Ca2Co2NiGe2 (Pmma)

The starting structure is that of Ca2Ni3Ge2 (Pmma), with the Ni on one of its sites replaced by Co.

VASP relaxed the atoms and the lattice in PBE, with PBE PAW potentials (Ca_pv, Co, Ni_pv, Ge_d), a 520 eV cutoff, Gaussian smearing of 0.1 eV and 3×7×4 k-points along the computed cell's own vectors. The spins are collinear and spin–orbit coupling is left out, so no moment has an orbital part. An atom's moment is the part within a sphere round it, so the atoms' moments needn't add up to the cell's. In a test, a search of spin orders like the one below ended with antiparallel spins for three in four known antiferromagnets, and with parallel ones for seven in eight ferromagnets.

Computing times, on virtual CPUs of a shared Intel Xeon server
Method | k-points | Work | Runs | Total CPU time
PBE (VASP) | 3×7×4 | 1 cell of 14 atoms, relaxed | 6 | 8.3 h
A total includes any relaxation, mostly from another method's geometry, and further runs for band edges, spin states, other properties or references, whose cells and meshes can differ.

The PBE formation energy is against the pure elements, each relaxed by the same method, and has no fitted corrections. In a test on known compounds, such values lay typically 0.05 eV per atom from measured enthalpies, and over 0.18 in one case of ten. It doesn't show whether the crystal is stable against other compounds.

The crystal is orthorhombic, Pmma (No. 51), with a = 9.078 Å, b = 3.942 Å, c = 7.099 Å. These and the sites are of the conventional cell, and the computed one has 14 atoms.

Element | Site | Position | Spin moment in PBE (μB)
Ca | 2e | 3/4, 0, 0.1704 | 0.00
Ca | 2d | 0, 1/2, 1/2 | −0.01
Co | 4i | 0.0801, 0, 0.1504 | 0.17
Ni | 2f | 1/4, 1/2, 0.1918 | −0.02
Ge | 2e | 1/4, 0, 0.3988 | 0.00
Ge | 2b | 0, 1/2, 0 | −0.01

Net spin moment of the 14-atom cell: PBE gives 0.58 μB
Formation energy: PBE gives −0.367 eV/atom
Volume: PBE gives 18.15 Å³ per atom

In PBE the state given has parallel spins, and no gap or one of under 0.1 eV. Its spins started with sizes of 2.5 μB on Co and 1.5 μB on Ni. The crystal was first relaxed from a start with parallel spins, and two other patterns of signs were then tried at that geometry. The first state is the one given. The nearest other had antiparallel spins that cancel, and lay within 1 meV per atom of Co or Ni of it, above or below. So small a difference leaves the true order open. The relaxation kept the symmetry of the atoms and their starting spins. Any distortions of under 0.02 Å were then averaged out.